Relaxed structures: CdZnSe2

Films of CdZnSe2 with (11-20) faces were cut to different thicknesses. Each has the bulk's composition, and bare surfaces. Indices refer to the conventional cell of the ordered crystal (R3m). The in-plane lattice was held at the bulk's, and all atoms relaxed.

The (11-20) surface of CdZnSe2 (R3m), 12.6 Å film, relaxed in PBE:
24
Lattice="7.342 0 0 -2.4119 6.878 0 0 0 23.5202" pbc="T T F"
Se 3.835 2.674 6.138
Se -1.307 5.954 6.53
Cd 3.419 0.226 6.912
Zn 5.852 3.594 7.108
Cd 2.525 3.386 8.337
Se 2.649 6.017 8.63
Zn -2.335 6.808 8.596
Se 0.006 2.479 8.687
Se 3.836 2.589 10.578
Se -1.236 5.93 10.721
Zn -1.156 3.39 10.761
Cd 1.3 6.818 10.803
Cd 2.506 3.379 12.717
Se -0.03 2.491 12.799
Zn -2.362 6.829 12.759
Se 2.63 6.028 12.942
Se -1.199 5.918 14.834
Se 3.855 2.578 14.89
Zn -1.129 3.369 14.924
Cd 1.319 6.825 15.183
Zn 7.058 0.155 16.412
Cd 2.213 3.665 16.608
Se -0.101 2.515 16.99
Se 2.629 6.113 17.382

The (11-20) surface of CdZnSe2 (R3m), 16.8 Å film, relaxed in PBE:
32
Lattice="7.342 0 0 -2.4119 6.878 0 0 0 27.7283" pbc="T T F"
Se 3.83 2.695 6.134
Se -1.319 5.966 6.549
Cd 3.407 0.246 6.889
Zn 5.845 3.604 7.124
Cd 2.514 3.396 8.335
Se 2.641 6.029 8.596
Zn -2.342 6.818 8.621
Se -0.003 2.492 8.709
Se 3.822 2.604 10.575
Cd 1.277 6.833 10.745
Zn -1.173 3.405 10.781
Se -1.254 5.944 10.754
Cd 2.483 3.385 12.72
Se -0.045 2.499 12.828
Zn -2.376 6.839 12.819
Se 2.626 6.026 12.86
Se 3.832 2.587 14.868
Zn -1.17 3.4 14.909
Se -1.251 5.938 14.9
Cd 1.277 6.824 15.008
Zn -2.379 6.844 16.948
Se -0.049 2.505 16.974
Cd 2.483 3.394 16.983
Se 2.616 6.043 17.153
Se -1.209 5.931 19.02
Se 3.847 2.59 19.132
Zn -1.136 3.379 19.108
Cd 1.308 6.835 19.394
Zn 7.051 0.165 20.605
Cd 2.202 3.685 20.839
Se -0.113 2.527 21.179
Se 2.624 6.134 21.595
